Relaxed structures: Pb2TeS

Shear strain was applied to Pb2TeS between [110] and [001]. The strain is the decrease of the right angle between them, in hundredths of a radian. Indices refer to the conventional cell of the ordered crystal (P4/mmm). On the cubic axes of the simpler crystal in which Te and S aren't told apart, [001] is of the type <100> and [110] is of the type <100>. Only the atoms relaxed in the strained cells.

Pb2TeS (P4/mmm), +1.8% shear strain between [110] and [001], relaxed in PBE (Quantum ESPRESSO):
{"group": "C2/m", "cell": {"a": 6.321, "b": 6.32, "c": 6.321, "beta": 91.03}, "sites": [["Pb", "2a", 0, 0, 0], ["Pb", "2d", 0, 0.5, 0.5], ["S", "2b", 0, 0.5, 0], ["Te", "2c", 0, 0, 0.5]]}

Pb2TeS (P4/mmm), +3.6% shear strain between [110] and [001], relaxed in PBE (Quantum ESPRESSO):
{"group": "C2/m", "cell": {"a": 6.321, "b": 6.32, "c": 6.322, "beta": 92.06}, "sites": [["Pb", "2a", 0, 0, 0], ["Pb", "2d", 0, 0.5, 0.5], ["S", "2b", 0, 0.5, 0], ["Te", "2c", 0, 0, 0.5]]}

Pb2TeS (P4/mmm), +5.4% shear strain between [110] and [001], relaxed in PBE (Quantum ESPRESSO):
{"group": "C2/m", "cell": {"a": 6.323, "b": 6.32, "c": 6.323, "beta": 93.09}, "sites": [["Pb", "2a", 0, 0, 0], ["Pb", "2d", 0, 0.5, 0.5], ["S", "2b", 0, 0.5, 0], ["Te", "2c", 0, 0, 0.5]]}
